Ga2AlBN4 (P-42m)

The starting structure is that of Ga3AlN4 (P-43m), with 1/3 of the Ga replaced by B in one ordered arrangement.

Quantum ESPRESSO relaxed the cell in PBEsol, with GBRV 1.5 ultrasoft PBEsol pseudopotentials, cutoffs of 50 Ry for the orbitals and 400 Ry for the density, and Gaussian smearing of 0.02 eV. That geometry also served for the hybrid r2SCANh (VASP).

Computing times, on virtual CPUs of a shared server
Method | k-points | One run
PBEsol (Quantum ESPRESSO) | 6×6×6 | 1.9 min on 1 CPU
r2SCAN+D4 (VASP) | 6×6×6 | not given
r2SCANh (VASP) | 3×3×3 | not given
One run is the wall time to compute the 8-atom cell from scratch, at fixed geometry with those k-points, plus any analysis of its bands, orbitals and charges, which differs between methods.

A mobility here is the drift mobility that phonons alone allow, with no impurities, defects or alloy disorder; a Hall mobility can be 0.6 to 2 times that. It is from the Boltzmann equation at the PBEsol geometry, with bands fitted to a separate HSE06 run and spin–orbit coupling added. The phonons and couplings are PBE's, but their electric fields are screened by a lower permittivity, from a rule tuned to measured ones. In tests it was 0.7 to 1.1 times the highest measured mobility for the purest crystals (Si, Ge, GaAs and InP), and 0.5 to 3 times it for most others. A change of under about 10% can be numerical.

The crystal is tetragonal (P-42m). Its primitive cell in extended XYZ format, in Å:
8
Lattice="-4.253 0 0 0 -4.253 0 0 0 4.2401" pbc="T T T"
B -2.126 -2.126 0
N -3.086 -3.086 3.327
N -3.086 -1.167 0.913
N -1.167 -1.167 3.327
N -1.167 -3.086 0.913
Al 0 0 0
Ga -2.126 0 2.12
Ga 0 -2.126 2.12

Property | PBEsol | r2SCANh
Band gap (eV) | 2.88 | 4.14
Formation energy (eV/atom) | −0.819 | n/a
Volume per atom (Å³) | 9.59 | n/a
Electron mobility at 300 K (mean over directions), in cm²/(V s) | 883 | n/a

In PBEsol the gap is direct; the valence edge is mainly N p; the conduction edge is mainly N s and Ga s.

At 0 K, PBEsol finds no imaginary vibration at the zone centre.